Relaxed structures: Ni2GeO4

Hydrostatic pressure was applied to Ni2GeO4. The atoms and the lattice relaxed at each pressure.

Ni2GeO4 (Fd-3m), spin-polarized, relaxed in optB88-vdW+U (VASP):
{"group": "Fd-3m", "origin": 2, "cell": {"a": 8.277}, "sites": [["Ge", "8a", 0.125, 0.125, 0.125], ["Ni", "16d", 0, 0, 0.5], ["O", "32e", 0.0019, 0.0019, 0.7481]]}

Ni2GeO4 (Fd-3m), spin-polarized, relaxed in MS-B86bl (VASP):
{"group": "Fd-3m", "origin": 2, "cell": {"a": 8.282}, "sites": [["Ge", "8a", 0.125, 0.125, 0.125], ["Ni", "16d", 0, 0, 0.5], ["O", "32e", 0, 0, 0.25]]}

Ni2GeO4 (Fd-3m), spin-polarized, relaxed in HSE12s (our DFT code):
{"group": "Fd-3m", "origin": 2, "cell": {"a": 8.199}, "sites": [["Ge", "8a", 0.125, 0.125, 0.125], ["Ni", "16d", 0, 0, 0.5], ["O", "32e", 0.0008, 0.0008, 0.2492]]}

Ni2GeO4 (Fd-3m), spin-polarized, relaxed in vdW-DF2 (SIESTA):
{"group": "Fd-3m", "origin": 2, "cell": {"a": 8.518}, "sites": [["Ge", "8a", 0.125, 0.125, 0.125], ["Ni", "16d", 0, 0, 0.5], ["O", "32e", 0.0018, 0.0018, 0.7482]]}

Ni2GeO4 (Fd-3m), at 4 GPa, spin-polarized, relaxed in HSE06 (our DFT code):
{"group": "Fd-3m", "origin": 2, "cell": {"a": 8.179}, "sites": [["Ge", "8a", 0.125, 0.125, 0.125], ["Ni", "16d", 0, 0, 0.5], ["O", "32e", 0.0002, 0.0002, 0.2498]]}

Ni2GeO4 (Fd-3m), at 4 GPa, spin-polarized, relaxed in PBEsol (our DFT code):
{"group": "Fd-3m", "origin": 2, "cell": {"a": 8.149}, "sites": [["Ge", "8a", 0.125, 0.125, 0.125], ["Ni", "16d", 0, 0, 0.5], ["O", "32e", 0.0017, 0.0017, 0.7483]]}

Ni2GeO4 (Fd-3m), at 4 GPa, spin-polarized, relaxed in r2SCAN (our DFT code):
{"group": "Fd-3m", "origin": 2, "cell": {"a": 8.172}, "sites": [["Ge", "8b", 0.125, 0.125, 0.625], ["Ni", "16c", 0, 0, 0], ["O", "32e", 0.0003, 0.0003, 0.2497]]}

Ni2GeO4 (Fd-3m), at 4 GPa, spin-polarized, relaxed in r2SCAN+rVV10 (our DFT code):
{"group": "Fd-3m", "origin": 2, "cell": {"a": 8.151}, "sites": [["Ge", "8a", 0.125, 0.125, 0.125], ["Ni", "16d", 0, 0, 0.5], ["O", "32e", 0.0004, 0.0004, 0.7496]]}

Ni2GeO4 (Fd-3m), at 4 GPa, spin-polarized, relaxed in MS-B86bl (VASP):
{"group": "Fd-3m", "origin": 2, "cell": {"a": 8.228}, "sites": [["Ge", "8a", 0.125, 0.125, 0.125], ["Ni", "16d", 0, 0, 0.5], ["O", "32e", 0.0002, 0.0002, 0.7498]]}

Ni2GeO4 (Fd-3m), at 4 GPa, spin-polarized, relaxed in HSE12s (our DFT code):
{"group": "Fd-3m", "origin": 2, "cell": {"a": 8.151}, "sites": [["Ge", "8b", 0.125, 0.125, 0.625], ["Ni", "16c", 0, 0, 0], ["O", "32e", 0.0006, 0.0006, 0.7494]]}

Ni2GeO4 (Fd-3m), at 8 GPa, spin-polarized, relaxed in HSE06 (our DFT code):
{"group": "Fd-3m", "origin": 2, "cell": {"a": 8.132}, "sites": [["Ge", "8b", 0.125, 0.125, 0.625], ["Ni", "16c", 0, 0, 0], ["O", "32e", 0, 0, 0.75]]}

Ni2GeO4 (Fd-3m), at 8 GPa, spin-polarized, relaxed in PBEsol (our DFT code):
{"group": "Fd-3m", "origin": 2, "cell": {"a": 8.103}, "sites": [["Ge", "8a", 0.125, 0.125, 0.125], ["Ni", "16d", 0, 0, 0.5], ["O", "32e", 0.0019, 0.0019, 0.7481]]}

Ni2GeO4 (Fd-3m), at 8 GPa, spin-polarized, relaxed in r2SCAN (our DFT code):
{"group": "Fd-3m", "origin": 2, "cell": {"a": 8.126}, "sites": [["Ge", "8a", 0.125, 0.125, 0.125], ["Ni", "16d", 0, 0, 0.5], ["O", "32e", 0.0005, 0.0005, 0.7495]]}

Ni2GeO4 (Fd-3m), at 8 GPa, spin-polarized, relaxed in r2SCAN+rVV10 (our DFT code):
{"group": "Fd-3m", "origin": 2, "cell": {"a": 8.107}, "sites": [["Ge", "8a", 0.125, 0.125, 0.125], ["Ni", "16d", 0, 0, 0.5], ["O", "32e", 0.0006, 0.0006, 0.7494]]}

Ni2GeO4 (Fd-3m), at 8 GPa, spin-polarized, relaxed in MS-B86bl (VASP):
{"group": "Fd-3m", "origin": 2, "cell": {"a": 8.178}, "sites": [["Ge", "8a", 0.125, 0.125, 0.125], ["Ni", "16d", 0, 0, 0.5], ["O", "32e", 0.0004, 0.0004, 0.7496]]}

Ni2GeO4 (Fd-3m), at 8 GPa, spin-polarized, relaxed in HSE12s (our DFT code):
{"group": "Fd-3m", "origin": 2, "cell": {"a": 8.106}, "sites": [["Ge", "8a", 0.125, 0.125, 0.125], ["Ni", "16d", 0, 0, 0.5], ["O", "32e", 0.0004, 0.0004, 0.2496]]}

Ni2GeO4 (Fd-3m), at 12 GPa, spin-polarized, relaxed in HSE06 (our DFT code):
{"group": "Fd-3m", "origin": 2, "cell": {"a": 8.089}, "sites": [["Ge", "8a", 0.125, 0.125, 0.125], ["Ni", "16d", 0, 0, 0.5], ["O", "32e", 0.0002, 0.0002, 0.7498]]}

Ni2GeO4 (Fd-3m), at 12 GPa, spin-polarized, relaxed in PBEsol (our DFT code):
{"group": "Fd-3m", "origin": 2, "cell": {"a": 8.06}, "sites": [["Ge", "8a", 0.125, 0.125, 0.125], ["Ni", "16d", 0, 0, 0.5], ["O", "32e", 0.002, 0.002, 0.748]]}

Ni2GeO4 (Fd-3m), at 12 GPa, spin-polarized, relaxed in r2SCAN (our DFT code):
{"group": "Fd-3m", "origin": 2, "cell": {"a": 8.084}, "sites": [["Ge", "8b", 0.125, 0.125, 0.625], ["Ni", "16c", 0, 0, 0], ["O", "32e", 0.0006, 0.0006, 0.2494]]}

Ni2GeO4 (Fd-3m), at 12 GPa, spin-polarized, relaxed in r2SCAN+rVV10 (our DFT code):
{"group": "Fd-3m", "origin": 2, "cell": {"a": 8.065}, "sites": [["Ge", "8a", 0.125, 0.125, 0.125], ["Ni", "16d", 0, 0, 0.5], ["O", "32e", 0.0007, 0.0007, 0.7493]]}

Ni2GeO4 (Fd-3m), at 12 GPa, spin-polarized, relaxed in MS-B86bl (VASP):
{"group": "Fd-3m", "origin": 2, "cell": {"a": 8.131}, "sites": [["Ge", "8b", 0.125, 0.125, 0.625], ["Ni", "16c", 0, 0, 0], ["O", "32e", 0.0005, 0.0005, 0.2495]]}

Ni2GeO4 (Fd-3m), at 12 GPa, spin-polarized, relaxed in HSE12s (our DFT code):
{"group": "Fd-3m", "origin": 2, "cell": {"a": 8.064}, "sites": [["Ge", "8b", 0.125, 0.125, 0.625], ["Ni", "16c", 0, 0, 0], ["O", "32e", 0.0002, 0.0002, 0.7498]]}

Ni2GeO4 (Fd-3m), at 16 GPa, spin-polarized, relaxed in HSE06 (our DFT code):
{"group": "Fd-3m", "origin": 2, "cell": {"a": 8.049}, "sites": [["Ge", "8a", 0.125, 0.125, 0.125], ["Ni", "16d", 0, 0, 0.5], ["O", "32e", 0.0003, 0.0003, 0.7497]]}

Ni2GeO4 (Fd-3m), at 16 GPa, spin-polarized, relaxed in PBEsol (our DFT code):
{"group": "Fd-3m", "origin": 2, "cell": {"a": 8.02}, "sites": [["Ge", "8a", 0.125, 0.125, 0.125], ["Ni", "16d", 0, 0, 0.5], ["O", "32e", 0.0021, 0.0021, 0.7479]]}

Ni2GeO4 (Fd-3m), at 16 GPa, spin-polarized, relaxed in r2SCAN (our DFT code):
{"group": "Fd-3m", "origin": 2, "cell": {"a": 8.044}, "sites": [["Ge", "8b", 0.125, 0.125, 0.625], ["Ni", "16c", 0, 0, 0], ["O", "32e", 0.0007, 0.0007, 0.2493]]}

Ni2GeO4 (Fd-3m), at 16 GPa, spin-polarized, relaxed in optB88-vdW+U (VASP):
{"group": "Fd-3m", "origin": 2, "cell": {"a": 8.08}, "sites": [["Ge", "8a", 0.125, 0.125, 0.125], ["Ni", "16d", 0, 0, 0.5], ["O", "32e", 0.0026, 0.0026, 0.7474]]}

Ni2GeO4 (Fd-3m), at 16 GPa, spin-polarized, relaxed in r2SCAN+rVV10 (our DFT code):
{"group": "Fd-3m", "origin": 2, "cell": {"a": 8.026}, "sites": [["Ge", "8a", 0.125, 0.125, 0.125], ["Ni", "16d", 0, 0, 0.5], ["O", "32e", 0.0008, 0.0008, 0.7492]]}

Ni2GeO4 (Fd-3m), at 16 GPa, spin-polarized, relaxed in MS-B86bl (VASP):
{"group": "Fd-3m", "origin": 2, "cell": {"a": 8.088}, "sites": [["Ge", "8b", 0.125, 0.125, 0.625], ["Ni", "16c", 0, 0, 0], ["O", "32e", 0.0007, 0.0007, 0.2493]]}

Ni2GeO4 (Fd-3m), at 16 GPa, spin-polarized, relaxed in HSE12s (our DFT code):
{"group": "Fd-3m", "origin": 2, "cell": {"a": 8.026}, "sites": [["Ge", "8b", 0.125, 0.125, 0.625], ["Ni", "16c", 0, 0, 0], ["O", "32e", 0.0001, 0.0001, 0.7499]]}

Ni2GeO4 (Fd-3m), at 16 GPa, spin-polarized, relaxed in vdW-DF2 (SIESTA):
{"group": "Fd-3m", "origin": 2, "cell": {"a": 8.282}, "sites": [["Ge", "8b", 0.125, 0.125, 0.625], ["Ni", "16c", 0, 0, 0], ["O", "32e", 0.002, 0.002, 0.248]]}
